Relaxed structures: InAuI2

A uniaxial stress strained InAuI2 along [100]. Positive strain is tensile. Indices refer to the conventional cell of the ordered crystal (C2/m). The atoms and the rest of the lattice relaxed, so that the only stress is the imposed one.

InAuI2 (C2/m), relaxed in HSE06:
{"group": "C2/m", "cell": {"a": 10.786, "b": 6.201, "c": 6.135, "beta": 124.36}, "sites": [["Au", "2c", 0, 0, 0.5], ["I", "4i", 0.2102, 0.5, 0.2112], ["In", "2a", 0, 0, 0]]}

InAuI2 (C2/m), -1% uniaxial strain along [100], relaxed in r2SCAN:
{"group": "C2/m", "cell": {"a": 10.542, "b": 6.168, "c": 5.868, "beta": 122.5}, "sites": [["Au", "2c", 0, 0, 0.5], ["I", "4i", 0.2077, 0.5, 0.2117], ["In", "2a", 0, 0, 0]]}

InAuI2 (C2/m), -1% uniaxial strain along [100], relaxed in PBEsol:
{"group": "C2/m", "cell": {"a": 10.325, "b": 5.991, "c": 5.765, "beta": 122.39}, "sites": [["Au", "2c", 0, 0, 0.5], ["I", "4i", 0.2034, 0.5, 0.2086], ["In", "2a", 0, 0, 0]]}

InAuI2 (C2/m), -1% uniaxial strain along [100], relaxed in HSE06:
{"group": "C2/m", "cell": {"a": 10.701, "b": 6.203, "c": 6.131, "beta": 123.73}, "sites": [["Au", "2c", 0, 0, 0.5], ["I", "4i", 0.2101, 0.5, 0.2129], ["In", "2a", 0, 0, 0]]}

InAuI2 (C2/m), -0.5% uniaxial strain along [100], relaxed in r2SCAN:
{"group": "C2/m", "cell": {"a": 10.595, "b": 6.167, "c": 5.869, "beta": 122.92}, "sites": [["Au", "2c", 0, 0, 0.5], ["I", "4i", 0.2078, 0.5, 0.2099], ["In", "2a", 0, 0, 0]]}

InAuI2 (C2/m), -0.5% uniaxial strain along [100], relaxed in PBEsol:
{"group": "C2/m", "cell": {"a": 10.377, "b": 5.989, "c": 5.765, "beta": 122.81}, "sites": [["Au", "2c", 0, 0, 0.5], ["I", "4i", 0.2035, 0.5, 0.2066], ["In", "2a", 0, 0, 0]]}

InAuI2 (C2/m), -0.5% uniaxial strain along [100], relaxed in HSE06:
{"group": "C2/m", "cell": {"a": 10.756, "b": 6.202, "c": 6.134, "beta": 124.13}, "sites": [["Au", "2c", 0, 0, 0.5], ["I", "4i", 0.2102, 0.5, 0.2115], ["In", "2a", 0, 0, 0]]}

InAuI2 (C2/m), +0.5% uniaxial strain along [100], relaxed in r2SCAN:
{"group": "C2/m", "cell": {"a": 10.624, "b": 6.164, "c": 5.872, "beta": 123.1}, "sites": [["Au", "2c", 0, 0, 0.5], ["I", "4i", 0.208, 0.5, 0.2094], ["In", "2a", 0, 0, 0]]}

InAuI2 (C2/m), +0.5% uniaxial strain along [100], relaxed in PBEsol:
{"group": "C2/m", "cell": {"a": 10.439, "b": 5.987, "c": 5.767, "beta": 123.28}, "sites": [["Au", "2c", 0, 0, 0.5], ["I", "4i", 0.2037, 0.5, 0.2045], ["In", "2a", 0, 0, 0]]}

InAuI2 (C2/m), +0.5% uniaxial strain along [100], relaxed in HSE06:
{"group": "C2/m", "cell": {"a": 10.769, "b": 6.2, "c": 6.137, "beta": 124.19}, "sites": [["Au", "2c", 0, 0, 0.5], ["I", "4i", 0.2103, 0.5, 0.2116], ["In", "2a", 0, 0, 0]]}

InAuI2 (C2/m), +1% uniaxial strain along [100], relaxed in r2SCAN:
{"group": "C2/m", "cell": {"a": 10.578, "b": 6.162, "c": 5.874, "beta": 122.69}, "sites": [["Au", "2c", 0, 0, 0.5], ["I", "4i", 0.2081, 0.5, 0.2111], ["In", "2a", 0, 0, 0]]}

InAuI2 (C2/m), +1% uniaxial strain along [100], relaxed in PBEsol:
{"group": "C2/m", "cell": {"a": 10.387, "b": 5.988, "c": 5.767, "beta": 122.85}, "sites": [["Au", "2c", 0, 0, 0.5], ["I", "4i", 0.2037, 0.5, 0.2066], ["In", "2a", 0, 0, 0]]}

InAuI2 (C2/m), +1% uniaxial strain along [100], relaxed in HSE06:
{"group": "C2/m", "cell": {"a": 10.715, "b": 6.201, "c": 6.138, "beta": 123.77}, "sites": [["Au", "2c", 0, 0, 0.5], ["I", "4i", 0.2103, 0.5, 0.2127], ["In", "2a", 0, 0, 0]]}

InAuI2 (C2/m), +1% uniaxial strain along [100], other dimensions held, relaxed in r2SCAN:
{"group": "C2/m", "cell": {"a": 10.693, "b": 6.162, "c": 5.888, "beta": 123.05}, "sites": [["Au", "2c", 0, 0, 0.5], ["I", "4i", 0.2097, 0.5, 0.2106], ["In", "2a", 0, 0, 0]]}

InAuI2 (C2/m), +1% uniaxial strain along [100], other dimensions held, relaxed in PBEsol:
{"group": "C2/m", "cell": {"a": 10.503, "b": 5.988, "c": 5.783, "beta": 123.23}, "sites": [["Au", "2c", 0, 0, 0.5], ["I", "4i", 0.2053, 0.5, 0.2059], ["In", "2a", 0, 0, 0]]}

InAuI2 (C2/m), +1% uniaxial strain along [100], other dimensions held, relaxed in HSE06:
{"group": "C2/m", "cell": {"a": 10.831, "b": 6.203, "c": 6.149, "beta": 124.09}, "sites": [["Au", "2c", 0, 0, 0.5], ["I", "4i", 0.2121, 0.5, 0.213], ["In", "2a", 0, 0, 0]]}
